Zr3SnSe2Te6 (P2/m)

Zr3SnSe2Te6 was built from Zr3TiSe2Te6 (P2/m; itself made from ZrTe2 by substitution) by replacing Ti by Sn.

Method
We optimised the atoms and lattice with plane-wave r2SCAN+rVV10 in VASP, keeping the symmetry. We then ran the hybrid HSE06 (VASP) on the result. For comparison we relaxed it with rev-vdW-DF2 (VASP).

Computing times, on virtual CPUs of a shared AMD EPYC server
Method | k-points | One run
r2SCAN+rVV10 (VASP) | 3×8×3 | 3 min on 12 CPUs
rev-vdW-DF2 (VASP) | 3×8×3 | 1.7 min on 8 CPUs
mBEEF (VASP) | 3×8×3 | 8.2 min on 2 CPUs
HSE06 (VASP) | 4×8×4 | 56 min on 16 CPUs
One run is the wall time to compute the 12-atom cell from scratch, at fixed geometry with those k-points, plus any analysis of its bands, orbitals and charges, which differs between methods. HSE06 (VASP) takes its exact exchange from every second k-point along each axis.

HSE06 tends to make a metal's bands too wide and its moments too large, so a GGA is often nearer to measurement. The density of states is a broadened average over interpolated bands, and can be 20% or more from the value at the Fermi level itself.

Properties
Property | r2SCAN+rVV10 | HSE06 | rev-vdW-DF2
Formation energy (eV/atom) | −0.926 | n/a | −0.786
Volume per atom (Å³) | 30.58 | n/a | 29.70
Density of states within 0.4 eV of E_F (states/eV per atom) | 0.33 | 0.23 | 0.44

It has no band gap in r2SCAN+rVV10, and the states at the Fermi level are mainly Te p and Zr d. It has none in HSE06 either.

Structure
data_Zr3SnSe2Te6
_symmetry_space_group_name_H-M 'P2/m'
_symmetry_Int_Tables_number 10
_cell_length_a 9.615
_cell_length_b 3.925
_cell_length_c 9.737
_cell_angle_alpha 90
_cell_angle_beta 92.95
_cell_angle_gamma 90
loop_
_atom_site_label
_atom_site_fract_x
_atom_site_fract_y
_atom_site_fract_z
Sn1 0.5 0 0.5
Se1 0.0475 0 0.7279
Zr1 0 0 0
Zr2 0.2369 0.5 0.7627
Te1 0.2732 0.5 0.464
Te2 0.2164 0.5 0.0593
Te3 0.5399 0 0.1958